Relaxed structures: In2S3

In In2S3, a fraction x of the S atoms was replaced by Te. Every composition used one cell of 10 atoms with 6 of these sites, and the atoms and the lattice relaxed.

In2S3 (Cm), relaxed in PBEsol:
{"group": "Cm", "cell": {"a": 6.757, "b": 11.898, "c": 3.927, "beta": 125.53}, "sites": [["In", "4b", 0.4905, 0.3428, 0.9904], ["S", "2a", 0.2184, 0.5, 0.7185], ["S", "4b", 0.2754, 0.1575, 0.7753]]}

In2S3 (started in Cm), relaxed in r2SCAN+SOC:
{"group": "Imm2", "cell": {"a": 3.967, "b": 12.064, "c": 5.592}, "sites": [["In", "4d", 0, 0.343, 0.992], ["S", "2b", 0, 0.5, 0.7296], ["S", "4d", 0, 0.1624, 0.7683]]}

In2TeS2 (Cc), relaxed in r2SCAN+SOC:
{"group": "Cc", "cell": {"a": 7.265, "b": 12.234, "c": 7.252, "beta": 110.06}, "sites": [["In", "4a", 0.2466, 0.4011, 0.4919], ["In", "4a", 0.2652, 0.0876, 0.4922], ["S", "4a", 0.3747, 0.0833, 0.8649], ["S", "4a", 0.3812, 0.2479, 0.3712], ["Te", "4a", 0.3573, 0.3906, 0.9048]]}
